Relaxed structures: EuSe2

The crystal structure of EuSe2 was changed from P4/nmm to Immm or I4/mmm. The composition was held, and the atoms and the lattice relaxed within each structure's symmetry.

EuSe2 (Immm), spin-polarized, relaxed in r2SCAN (VASP):
{"group": "Immm", "cell": {"a": 4.245, "b": 5.804, "c": 13.4}, "sites": [["Eu", "4i", 0, 0, 0.346], ["Se", "4g", 0, 0.2972, 0], ["Se", "4j", 0, 0.5, 0.3042]]}

EuSe2 (I4/mmm), spin-polarized, relaxed in r2SCAN (VASP):
{"group": "I4/mmm", "cell": {"a": 4.078, "c": 17.804}, "sites": [["Eu", "4e", 0, 0, 0.1453], ["Se", "4c", 0, 0.5, 0], ["Se", "4e", 0, 0, 0.3168]]}
